Relaxed structures: MgBiO3

In MgBiO3, one Mg atom in 8 (site 1 of 2) was replaced by Li, Be or Ca. All runs used one cell of 40 atoms, in which the atoms and the lattice relaxed.

MgBiO3 (R3), relaxed in r2SCAN+D3(BJ)-ATM:
{"group": "R3", "cell": {"a": 5.527, "c": 14.162}, "sites": [["Bi", "3a", 0, 0, 0.0037], ["Bi", "3a", 0, 0, 0.2767], ["Mg", "3a", 0, 0, 0.4862], ["Mg", "3a", 0, 0, 0.7779], ["O", "9b", 0.0165, 0.3128, 0.876], ["O", "9b", 0.0285, 0.6143, 0.0466]]}

Li substituting for Mg (site 1 of 2) in MgBiO3 (R3), 1 in 8, spin-polarized, relaxed in r2SCAN:
{"group": "R3", "cell": {"a": 11.089, "c": 14.176}, "sites": [["Bi", "3a", 0, 0, 0.004], ["Bi", "3a", 0, 0, 0.2801], ["Bi", "9b", 0.1659, 0.8323, 0.3338], ["Bi", "9b", 0.1663, 0.8328, 0.6091], ["Li", "3a", 0, 0, 0.4891], ["Mg", "3a", 0, 0, 0.7779], ["Mg", "9b", 0.167, 0.8325, 0.8203], ["Mg", "9b", 0.1671, 0.3351, 0.1108], ["O", "9b", 0.0192, 0.342, 0.2096], ["O", "9b", 0.0198, 0.8431, 0.21], ["O", "9b", 0.038, 0.1809, 0.7129], ["O", "9b", 0.0389, 0.6818, 0.7143], ["O", "9b", 0.1419, 0.4593, 0.7134], ["O", "9b", 0.1517, 0.6812, 0.2117], ["O", "9b", 0.1542, 0.1479, 0.8772], ["O", "9b", 0.1565, 0.0242, 0.3762]]}

Li substituting for Mg (site 1 of 2) in MgBiO3 (R3), 1 in 8, spin-polarized, relaxed in PBEsol:
{"group": "R3", "cell": {"a": 11.1, "c": 14.173}, "sites": [["Bi", "3a", 0, 0, 0.0026], ["Bi", "3a", 0, 0, 0.2801], ["Bi", "9b", 0.0001, 0.5006, 0.2756], ["Bi", "9b", 0.1658, 0.8325, 0.3333], ["Li", "3a", 0, 0, 0.4887], ["Mg", "3a", 0, 0, 0.7771], ["Mg", "9b", 0.1669, 0.8324, 0.8207], ["Mg", "9b", 0.1673, 0.3351, 0.1104], ["O", "9b", 0.0192, 0.3412, 0.2096], ["O", "9b", 0.02, 0.8423, 0.21], ["O", "9b", 0.0378, 0.1817, 0.7136], ["O", "9b", 0.0387, 0.682, 0.7147], ["O", "9b", 0.1432, 0.4606, 0.7139], ["O", "9b", 0.1527, 0.6814, 0.2111], ["O", "9b", 0.1533, 0.1474, 0.8771], ["O", "9b", 0.1559, 0.0233, 0.3769]]}

Li substituting for Mg (site 1 of 2) in MgBiO3 (R3), 1 in 8, spin-polarized, relaxed in r2SCAN+D3(BJ)-ATM:
{"group": "R3", "cell": {"a": 11.058, "c": 14.118}, "sites": [["Bi", "3a", 0, 0, 0.0046], ["Bi", "3a", 0, 0, 0.28], ["Bi", "9b", 0.1659, 0.8323, 0.3344], ["Bi", "9b", 0.1662, 0.8328, 0.6088], ["Li", "3a", 0, 0, 0.4895], ["Mg", "3a", 0, 0, 0.7781], ["Mg", "9b", 0.167, 0.8325, 0.8205], ["Mg", "9b", 0.1671, 0.3351, 0.111], ["O", "9b", 0.0191, 0.3416, 0.2094], ["O", "9b", 0.0196, 0.8429, 0.2097], ["O", "9b", 0.0381, 0.1807, 0.7129], ["O", "9b", 0.0391, 0.6816, 0.7143], ["O", "9b", 0.1414, 0.4592, 0.7133], ["O", "9b", 0.1524, 0.6813, 0.2115], ["O", "9b", 0.1541, 0.148, 0.877], ["O", "9b", 0.1567, 0.0245, 0.3762]]}

Be substituting for Mg (site 1 of 2) in MgBiO3 (R3), 1 in 8, relaxed in r2SCAN:
{"group": "R3", "cell": {"a": 11.083, "c": 14.316}, "sites": [["Be", "3a", 0, 0, 0.4366], ["Bi", "3a", 0, 0, 0.0018], ["Bi", "3a", 0, 0, 0.2676], ["Bi", "9b", 0, 0.5049, 0.004], ["Bi", "9b", 0.0005, 0.497, 0.2778], ["Mg", "3a", 0, 0, 0.7781], ["Mg", "9b", 0.0035, 0.4987, 0.4858], ["Mg", "9b", 0.1645, 0.8297, 0.1131], ["O", "9b", 0.0133, 0.8398, 0.206], ["O", "9b", 0.0191, 0.3411, 0.2089], ["O", "9b", 0.0319, 0.1778, 0.7136], ["O", "9b", 0.0418, 0.6883, 0.7169], ["O", "9b", 0.1369, 0.4588, 0.7122], ["O", "9b", 0.1461, 0.04, 0.3859], ["O", "9b", 0.147, 0.6841, 0.2186], ["O", "9b", 0.1547, 0.1463, 0.8789]]}

Be substituting for Mg (site 1 of 2) in MgBiO3 (R3), 1 in 8, relaxed in PBEsol:
{"group": "R3", "cell": {"a": 11.087, "c": 14.289}, "sites": [["Be", "3a", 0, 0, 0.4404], ["Bi", "3a", 0, 0, 0.0012], ["Bi", "3a", 0, 0, 0.2686], ["Bi", "9b", 0.0006, 0.498, 0.2771], ["Bi", "9b", 0.1632, 0.8296, 0.3364], ["Mg", "3a", 0, 0, 0.7774], ["Mg", "9b", 0.0032, 0.4994, 0.486], ["Mg", "9b", 0.1656, 0.8304, 0.1124], ["O", "9b", 0.0143, 0.8387, 0.2075], ["O", "9b", 0.019, 0.3395, 0.2098], ["O", "9b", 0.0339, 0.1793, 0.7142], ["O", "9b", 0.0409, 0.6862, 0.7164], ["O", "9b", 0.1386, 0.4596, 0.713], ["O", "9b", 0.1442, 0.0325, 0.3872], ["O", "9b", 0.1498, 0.6832, 0.216], ["O", "9b", 0.1542, 0.1462, 0.8779]]}

Be substituting for Mg (site 1 of 2) in MgBiO3 (R3), 1 in 8, relaxed in r2SCAN+D3(BJ)-ATM:
{"group": "R3", "cell": {"a": 11.05, "c": 14.25}, "sites": [["Be", "3a", 0, 0, 0.4381], ["Bi", "3a", 0, 0, 0.0024], ["Bi", "3a", 0, 0, 0.2681], ["Bi", "9b", 0.0007, 0.4973, 0.2773], ["Bi", "9b", 0.1621, 0.8287, 0.3378], ["Mg", "3a", 0, 0, 0.7783], ["Mg", "9b", 0.0034, 0.4988, 0.4859], ["Mg", "9b", 0.1647, 0.83, 0.1132], ["O", "9b", 0.0133, 0.8395, 0.2062], ["O", "9b", 0.019, 0.3406, 0.2089], ["O", "9b", 0.0327, 0.1778, 0.7136], ["O", "9b", 0.0419, 0.6875, 0.7166], ["O", "9b", 0.1366, 0.4587, 0.7121], ["O", "9b", 0.1459, 0.0388, 0.3862], ["O", "9b", 0.1483, 0.6841, 0.2179], ["O", "9b", 0.1547, 0.1465, 0.8784]]}

Ca substituting for Mg (site 1 of 2) in MgBiO3 (R3), 1 in 8, relaxed in r2SCAN:
{"group": "R3", "cell": {"a": 11.178, "c": 14.191}, "sites": [["Bi", "3a", 0, 0, 0.0045], ["Bi", "3a", 0, 0, 0.2784], ["Bi", "9b", 0.002, 0.5023, 0.0021], ["Bi", "9b", 0.1686, 0.8303, 0.6109], ["Ca", "3a", 0, 0, 0.502], ["Mg", "3a", 0, 0, 0.7772], ["Mg", "9b", 0.0033, 0.5029, 0.7763], ["Mg", "9b", 0.1665, 0.8326, 0.8203], ["O", "9b", 0.0187, 0.3453, 0.2085], ["O", "9b", 0.0204, 0.8452, 0.2093], ["O", "9b", 0.0389, 0.1783, 0.7076], ["O", "9b", 0.0423, 0.6835, 0.7144], ["O", "9b", 0.141, 0.6803, 0.2112], ["O", "9b", 0.142, 0.46, 0.7147], ["O", "9b", 0.1522, 0.147, 0.8771], ["O", "9b", 0.1579, 0.0314, 0.3765]]}

Ca substituting for Mg (site 1 of 2) in MgBiO3 (R3), 1 in 8, relaxed in PBEsol:
{"group": "R3", "cell": {"a": 11.183, "c": 14.205}, "sites": [["Bi", "3a", 0, 0, 0.0038], ["Bi", "3a", 0, 0, 0.2775], ["Bi", "9b", 0.0021, 0.5017, 0.0013], ["Bi", "9b", 0.1682, 0.8303, 0.6109], ["Ca", "3a", 0, 0, 0.5004], ["Mg", "3a", 0, 0, 0.7771], ["Mg", "9b", 0.0031, 0.5029, 0.7759], ["Mg", "9b", 0.1665, 0.833, 0.8206], ["O", "9b", 0.0192, 0.3448, 0.2086], ["O", "9b", 0.0203, 0.8441, 0.2091], ["O", "9b", 0.0384, 0.179, 0.709], ["O", "9b", 0.0411, 0.6837, 0.7149], ["O", "9b", 0.1425, 0.6805, 0.2107], ["O", "9b", 0.1429, 0.4606, 0.7153], ["O", "9b", 0.1516, 0.1468, 0.8773], ["O", "9b", 0.1574, 0.0303, 0.3766]]}

Ca substituting for Mg (site 1 of 2) in MgBiO3 (R3), 1 in 8, relaxed in r2SCAN+D3(BJ)-ATM:
{"group": "R3", "cell": {"a": 11.149, "c": 14.127}, "sites": [["Bi", "3a", 0, 0, 0.0052], ["Bi", "3a", 0, 0, 0.2784], ["Bi", "9b", 0.002, 0.5025, 0.0028], ["Bi", "9b", 0.1688, 0.8303, 0.6105], ["Ca", "3a", 0, 0, 0.5029], ["Mg", "3a", 0, 0, 0.7773], ["Mg", "9b", 0.0033, 0.5028, 0.7765], ["Mg", "9b", 0.1666, 0.8325, 0.8206], ["O", "9b", 0.0185, 0.3449, 0.2082], ["O", "9b", 0.0202, 0.845, 0.2092], ["O", "9b", 0.0389, 0.1778, 0.7072], ["O", "9b", 0.0426, 0.6833, 0.7143], ["O", "9b", 0.1408, 0.6805, 0.2109], ["O", "9b", 0.1417, 0.4599, 0.7146], ["O", "9b", 0.152, 0.1471, 0.8768], ["O", "9b", 0.1581, 0.0317, 0.3767]]}
